Crystal record: Ba2VRuO6 (Fmmm)

The starting structure is that of Ba2CuOsO6 (I4/m), with Cu replaced by V, and Os replaced by Ru.

VASP relaxed the atoms and the lattice in PBE+U, with PBE PAW potentials (O, V_pv, Ru_pv, Ba_sv_GW), a 520 eV cutoff, Gaussian smearing of 0.05 eV, U = 3.25 eV on V d and 4×4×3 k-points along the computed cell's own vectors. r2SCAN was run once at that geometry, with no U, from the same starting spins. The spins are collinear and spin–orbit coupling is left out, so no moment has an orbital part. An atom's moment is the part within a sphere round it, so the atoms' moments needn't add up to the cell's. In a test, such moments on V to Ni lay typically 0.2 to 0.4 μB from measured ordered moments. In a test, a search of spin orders like the one below ended with antiparallel spins for three in four known antiferromagnets, and with parallel ones for seven in eight ferromagnets.

Computing times, on virtual CPUs of a shared server
Method | k-points | Work | Runs | Total CPU time
PBE+U (VASP) | 4×4×3 | 1 cell of 20 atoms, relaxed | 15 | 5.7 h
r2SCAN (VASP) | 4×4×3 | 1 cell of 20 atoms, fixed geometry | 1 | 46 min
A total includes any relaxation, mostly from another method's geometry, and further runs for band edges, spin states, other properties or references, whose cells and meshes can differ.

In a metal, r2SCAN tends to overstate moments. The PBE+U formation energy is against the pure elements, each relaxed by the same method but with no U on V. It includes the fitted corrections of Wang et al. (2021) that the Materials Project uses: −0.687 eV for each O and −1.700 eV for each V. In a test on known compounds, such values lay typically 0.05 eV per atom from measured enthalpies, and over 0.18 in one case of ten. It doesn't show whether the crystal is stable against other compounds.

Net spin moment of the 20-atom cell: PBE+U gives 0.00 μB, r2SCAN gives 0.00 μB
Formation energy: PBE+U gives −2.541 eV/atom
Volume: PBE+U gives 12.95 Å³ per atom

In PBE+U the state given has antiparallel spins that cancel, and no gap or one of under 0.1 eV. Its spins started with sizes of 3 μB on V and 2 μB on Ru. The cell was doubled to hold this order. The crystal was first relaxed from a start with parallel spins, and two other patterns of signs were then tried at that geometry. The lower lay 143 meV per atom of Ru or V below the first state, so it was relaxed in its turn and is the one given. The first had parallel spins, with a net moment of 2.68 μB for this cell. An order that wasn't tried may lie lower. The relaxation kept the symmetry of the atoms and their starting spins. Any distortions of under 0.02 Å were then averaged out. The crystal started in the space group I4/m and ended in Fmmm. That change may belong to this one state at 0 K, and need not be seen in a sample.

The crystal is orthorhombic (Fmmm). Its 20-atom cell in POSCAR format:
Ba2VRuO6
1.0
-2.8832 2.8832 3.9556
2.8832 -2.8832 3.9556
5.6789 5.6789 0
O V Ru Ba
12 2 2 4
Direct
0.2424 0.2424 0
0.7576 0.7576 0
0.5 0.5 0.2488
0 0 0.2512
0.7482 0.2518 0
0.7518 0.2482 0.5
0.7424 0.7424 0.5
0.2576 0.2576 0.5
0 0 0.7488
0.5 0.5 0.7512
0.2482 0.7518 0.5
0.2518 0.7482 0
0 0 0
0.5 0.5 0.5
0.5 0.5 0
0 0 0.5
0 0.5 0.25
0.5 0 0.25
0.5 0 0.75
0 0.5 0.75

Spin moments in μB, in the same order of atoms:
PBE+U: −0.01 −0.01 0.08 −0.08 0.10 −0.10 0.01 0.01 −0.08 0.08 −0.10 0.10 1.01 −1.01 1.08 −1.08 0.00 0.00 0.00 0.00
r2SCAN: 0.01 0.01 0.09 −0.09 0.11 −0.11 −0.01 −0.01 −0.09 0.09 −0.11 0.11 0.85 −0.85 1.19 −1.19 0.00 0.00 0.00 0.00